Relaxed structures: Ni5SiP

In Ni5SiP, every Ni atom was replaced by Pd, Pt or Au. Each began in the structure of Ni5SiP, and the atoms and the lattice relaxed within its symmetry.

Ni5SiP (P4/mmm), relaxed in PBEsol (our DFT code):
{"group": "P4/mmm", "cell": {"a": 3.554, "c": 6.012}, "sites": [["Ni", "1a", 0, 0, 0], ["Ni", "4i", 0, 0.5, 0.2807], ["P", "1b", 0, 0, 0.5], ["Si", "1c", 0.5, 0.5, 0]]}

Ni5SiP (P4/mmm), relaxed in BLYP (VASP):
{"group": "P4/mmm", "cell": {"a": 3.663, "c": 6.204}, "sites": [["Ni", "1a", 0, 0, 0], ["Ni", "4i", 0, 0.5, 0.2792], ["P", "1b", 0, 0, 0.5], ["Si", "1c", 0.5, 0.5, 0]]}

Ni5SiP (P4/mmm), relaxed in HSE06 (our DFT code):
{"group": "P4/mmm", "cell": {"a": 3.54, "c": 6.061}, "sites": [["Ni", "1a", 0, 0, 0], ["Ni", "4i", 0, 0.5, 0.2823], ["P", "1b", 0, 0, 0.5], ["Si", "1c", 0.5, 0.5, 0]]}

Ni5SiP (P4/mmm), relaxed in HSE12 (our DFT code):
{"group": "P4/mmm", "cell": {"a": 3.527, "c": 6.055}, "sites": [["Ni", "1a", 0, 0, 0], ["Ni", "4i", 0, 0.5, 0.2827], ["P", "1b", 0, 0, 0.5], ["Si", "1c", 0.5, 0.5, 0]]}

Ni5SiP (P4/mmm), relaxed in LDA (SIESTA):
{"group": "P4/mmm", "cell": {"a": 3.533, "c": 5.953}, "sites": [["Ni", "1a", 0, 0, 0], ["Ni", "4i", 0, 0.5, 0.2802], ["P", "1b", 0, 0, 0.5], ["Si", "1c", 0.5, 0.5, 0]]}

Pd5SiP (P4/mmm), unstable to distortion according to a learned potential, relaxed in PBEsol (our DFT code):
{"group": "P4/mmm", "cell": {"a": 3.856, "c": 6.708}, "sites": [["P", "1b", 0, 0, 0.5], ["Pd", "1a", 0, 0, 0], ["Pd", "4i", 0, 0.5, 0.2874], ["Si", "1c", 0.5, 0.5, 0]]}

Pd5SiP (P4/mmm), unstable to distortion according to a learned potential, relaxed in BLYP (VASP):
{"group": "P4/mmm", "cell": {"a": 3.984, "c": 7.022}, "sites": [["P", "1b", 0, 0, 0.5], ["Pd", "1a", 0, 0, 0], ["Pd", "4i", 0, 0.5, 0.2878], ["Si", "1c", 0.5, 0.5, 0]]}

Pd5SiP (P4/mmm), unstable to distortion according to a learned potential, relaxed in HSE06 (our DFT code):
{"group": "P4/mmm", "cell": {"a": 3.868, "c": 6.747}, "sites": [["P", "1b", 0, 0, 0.5], ["Pd", "1a", 0, 0, 0], ["Pd", "4i", 0, 0.5, 0.289], ["Si", "1c", 0.5, 0.5, 0]]}

Pd5SiP (P4/mmm), unstable to distortion according to a learned potential, relaxed in HSE12 (our DFT code):
{"group": "P4/mmm", "cell": {"a": 3.861, "c": 6.74}, "sites": [["P", "1b", 0, 0, 0.5], ["Pd", "1a", 0, 0, 0], ["Pd", "4i", 0, 0.5, 0.2894], ["Si", "1c", 0.5, 0.5, 0]]}

Pd5SiP (P4/mmm), unstable to distortion according to a learned potential, relaxed in LDA (SIESTA):
{"group": "P4/mmm", "cell": {"a": 3.832, "c": 6.663}, "sites": [["P", "1b", 0, 0, 0.5], ["Pd", "1a", 0, 0, 0], ["Pd", "4i", 0, 0.5, 0.2863], ["Si", "1c", 0.5, 0.5, 0]]}

Pt5SiP (P4/mmm), unstable to distortion according to a learned potential, relaxed in PBEsol (our DFT code):
{"group": "P4/mmm", "cell": {"a": 3.872, "c": 6.88}, "sites": [["P", "1b", 0, 0, 0.5], ["Pt", "1a", 0, 0, 0], ["Pt", "4i", 0, 0.5, 0.2885], ["Si", "1c", 0.5, 0.5, 0]]}

Pt5SiP (P4/mmm), unstable to distortion according to a learned potential, relaxed in BLYP (VASP):
{"group": "P4/mmm", "cell": {"a": 3.997, "c": 7.194}, "sites": [["P", "1b", 0, 0, 0.5], ["Pt", "1a", 0, 0, 0], ["Pt", "4i", 0, 0.5, 0.2894], ["Si", "1c", 0.5, 0.5, 0]]}

Pt5SiP (P4/mmm), unstable to distortion according to a learned potential, relaxed in HSE06 (our DFT code):
{"group": "P4/mmm", "cell": {"a": 3.874, "c": 6.896}, "sites": [["P", "1b", 0, 0, 0.5], ["Pt", "1a", 0, 0, 0], ["Pt", "4i", 0, 0.5, 0.2901], ["Si", "1c", 0.5, 0.5, 0]]}

Pt5SiP (P4/mmm), unstable to distortion according to a learned potential, relaxed in HSE12 (our DFT code):
{"group": "P4/mmm", "cell": {"a": 3.868, "c": 6.885}, "sites": [["P", "1b", 0, 0, 0.5], ["Pt", "1a", 0, 0, 0], ["Pt", "4i", 0, 0.5, 0.2906], ["Si", "1c", 0.5, 0.5, 0]]}

Pt5SiP (P4/mmm), unstable to distortion according to a learned potential, relaxed in LDA (SIESTA):
{"group": "P4/mmm", "cell": {"a": 3.855, "c": 6.853}, "sites": [["P", "1b", 0, 0, 0.5], ["Pt", "1a", 0, 0, 0], ["Pt", "4i", 0, 0.5, 0.2872], ["Si", "1c", 0.5, 0.5, 0]]}

Au5SiP (P4/mmm), unstable to distortion according to a learned potential, relaxed in PBEsol (our DFT code):
{"group": "P4/mmm", "cell": {"a": 4.23, "c": 6.754}, "sites": [["Au", "1a", 0, 0, 0], ["Au", "4i", 0, 0.5, 0.2787], ["P", "1b", 0, 0, 0.5], ["Si", "1c", 0.5, 0.5, 0]]}

Au5SiP (P4/mmm), unstable to distortion according to a learned potential, relaxed in BLYP (VASP):
{"group": "P4/mmm", "cell": {"a": 4.452, "c": 7.035}, "sites": [["Au", "1a", 0, 0, 0], ["Au", "4i", 0, 0.5, 0.2761], ["P", "1b", 0, 0, 0.5], ["Si", "1c", 0.5, 0.5, 0]]}

Au5SiP (P4/mmm), unstable to distortion according to a learned potential, relaxed in HSE06 (our DFT code):
{"group": "P4/mmm", "cell": {"a": 4.306, "c": 6.694}, "sites": [["Au", "1a", 0, 0, 0], ["Au", "4i", 0, 0.5, 0.2788], ["P", "1b", 0, 0, 0.5], ["Si", "1c", 0.5, 0.5, 0]]}

Au5SiP (P4/mmm), unstable to distortion according to a learned potential, relaxed in HSE12 (our DFT code):
{"group": "P4/mmm", "cell": {"a": 4.307, "c": 6.676}, "sites": [["Au", "1a", 0, 0, 0], ["Au", "4i", 0, 0.5, 0.2791], ["P", "1b", 0, 0, 0.5], ["Si", "1c", 0.5, 0.5, 0]]}

Au5SiP (P4/mmm), unstable to distortion according to a learned potential, relaxed in LDA (SIESTA):
{"group": "P4/mmm", "cell": {"a": 4.222, "c": 6.714}, "sites": [["Au", "1a", 0, 0, 0], ["Au", "4i", 0, 0.5, 0.2769], ["P", "1b", 0, 0, 0.5], ["Si", "1c", 0.5, 0.5, 0]]}

Pd5SiP (P4/mmm), held on the lattice of Ni5SiP, relaxed in r2SCAN (our DFT code):
{"group": "P4/mmm", "cell": {"a": 3.562, "c": 6.021}, "sites": [["P", "1b", 0, 0, 0.5], ["Pd", "1a", 0, 0, 0], ["Pd", "4i", 0, 0.5, 0.2855], ["Si", "1c", 0.5, 0.5, 0]]}

Pd5SiP (P4/mmm), held on the lattice of Ni5SiP, relaxed in PBEsol (our DFT code):
{"group": "P4/mmm", "cell": {"a": 3.554, "c": 6.012}, "sites": [["P", "1b", 0, 0, 0.5], ["Pd", "1a", 0, 0, 0], ["Pd", "4i", 0, 0.5, 0.2856], ["Si", "1c", 0.5, 0.5, 0]]}

Pd5SiP (P4/mmm), held on the lattice of Ni5SiP, relaxed in BLYP (VASP):
{"group": "P4/mmm", "cell": {"a": 3.663, "c": 6.205}, "sites": [["P", "1b", 0, 0, 0.5], ["Pd", "1a", 0, 0, 0], ["Pd", "4i", 0, 0.5, 0.2853], ["Si", "1c", 0.5, 0.5, 0]]}

Pd5SiP (P4/mmm), held on the lattice of Ni5SiP, relaxed in HSE06 (our DFT code):
{"group": "P4/mmm", "cell": {"a": 3.54, "c": 6.061}, "sites": [["P", "1b", 0, 0, 0.5], ["Pd", "1a", 0, 0, 0], ["Pd", "4i", 0, 0.5, 0.2867], ["Si", "1c", 0.5, 0.5, 0]]}

Pd5SiP (P4/mmm), held on the lattice of Ni5SiP, relaxed in HSE12 (our DFT code):
{"group": "P4/mmm", "cell": {"a": 3.527, "c": 6.054}, "sites": [["P", "1b", 0, 0, 0.5], ["Pd", "1a", 0, 0, 0], ["Pd", "4i", 0, 0.5, 0.2869], ["Si", "1c", 0.5, 0.5, 0]]}

Pd5SiP (P4/mmm), held on the lattice of Ni5SiP, relaxed in LDA (SIESTA):
{"group": "P4/mmm", "cell": {"a": 3.533, "c": 5.953}, "sites": [["P", "1b", 0, 0, 0.5], ["Pd", "1a", 0, 0, 0], ["Pd", "4i", 0, 0.5, 0.2853], ["Si", "1c", 0.5, 0.5, 0]]}
